Orthorhombic EuNdCuS3 from first principles

The starting structure is Materials Project mp-1191419.

VASP relaxed the atoms and the lattice in PBE+U, with PBE PAW potentials (S, Cu, Nd_3, Eu), a 520 eV cutoff, Gaussian smearing of 0.05 eV, U = 6 eV on Eu f and 2×6×2 k-points along the computed cell's own vectors. The spins are collinear and spin–orbit coupling is left out, so no moment has an orbital part. An atom's moment is the part within a sphere round it, so the atoms' moments needn't add up to the cell's. In a test, a search of spin orders like the one below ended with antiparallel spins for three in four known antiferromagnets, and with parallel ones for seven in eight ferromagnets.

Computing times, on virtual CPUs of a shared Intel Xeon server
Method | k-points | Work | Runs | Total CPU time
PBE+U (VASP) | 2×6×2 | 1 cell of 24 atoms, relaxed | 4 | 16 h
A total includes any relaxation, mostly from another method's geometry, and further runs for band edges, spin states, other properties or references, whose cells and meshes can differ.

The 4f electrons of Nd are frozen in the core, as in Nd³⁺, so no computed moment includes theirs. By Hund's rules the free ion has 3.27 μB, from spin and orbit together, and a crystal's field can lower that. The PBE+U formation energy is against the pure elements, each relaxed by the same method. It includes the fitted corrections of Wang et al. (2021) that the Materials Project uses: −0.503 eV for each S. In a test on known compounds, such values lay typically 0.05 eV per atom from measured enthalpies, and over 0.18 in one case of ten. It doesn't show whether the crystal is stable against other compounds.

The crystal is orthorhombic (Pnma). Its 24-atom cell in POSCAR format:
EuNdCuS3
1.0
11.1172 0 0
0 4.0874 0
0 0 11.5108
S Cu Nd Eu
12 4 4 4
Direct
0.1137 0.25 0.0599
0.6137 0.25 0.4401
0.8863 0.75 0.9401
0.3863 0.75 0.5599
0.4515 0.25 0.1419
0.9515 0.25 0.3581
0.5485 0.75 0.8581
0.0485 0.75 0.6419
0.277 0.25 0.8073
0.777 0.25 0.6927
0.723 0.75 0.1927
0.223 0.75 0.3073
0.2566 0.25 0.214
0.7566 0.25 0.286
0.7434 0.75 0.786
0.2434 0.75 0.714
0.013 0.25 0.8172
0.513 0.25 0.6828
0.987 0.75 0.1828
0.487 0.75 0.3172
0.6822 0.25 0.0051
0.1822 0.25 0.4949
0.3178 0.75 0.9949
0.8178 0.75 0.5051

Spin moments in μB, without the 4f electrons of Nd, in the same order of atoms:
PBE+U: −0.01 −0.01 −0.01 −0.01 −0.02 −0.02 −0.02 −0.02 −0.02 −0.02 −0.02 −0.02 −0.01 −0.01 −0.01 −0.01 0.00 0.00 0.00 0.00 6.73 6.73 6.73 6.73

Net spin moment of the 24-atom cell, without the 4f electrons of Nd: PBE+U gives 28.00 μB
Formation energy: PBE+U gives −1.900 eV/atom
Volume: PBE+U gives 21.79 Å³ per atom

In PBE+U the state given has parallel spins, and a gap at the computed k-points. Its spins started with sizes of 1 μB on Cu and 7 μB on Eu. The crystal was first relaxed from a start with parallel spins, and two other patterns of signs were then tried at that geometry. The first state is the one given. The nearest other had antiparallel spins that cancel, and lay within 1 meV per atom of Eu of it, above or below. So small a difference leaves the true order open. The relaxation kept the symmetry of the atoms and their starting spins. Any distortions of under 0.02 Å were then averaged out.

The measured lattice constant b is 4.066 Å (Ruseikina et al., 2012; one of 2 reports), while PBE+U gives 4.087 Å. The measured lattice constant a is 11.0438 Å (Ruseikina et al., 2012; one of 2 reports), while PBE+U gives 11.117 Å. The measured lattice constant c is 11.4149 Å (Ruseikina et al., 2012; one of 2 reports), while PBE+U gives 11.511 Å.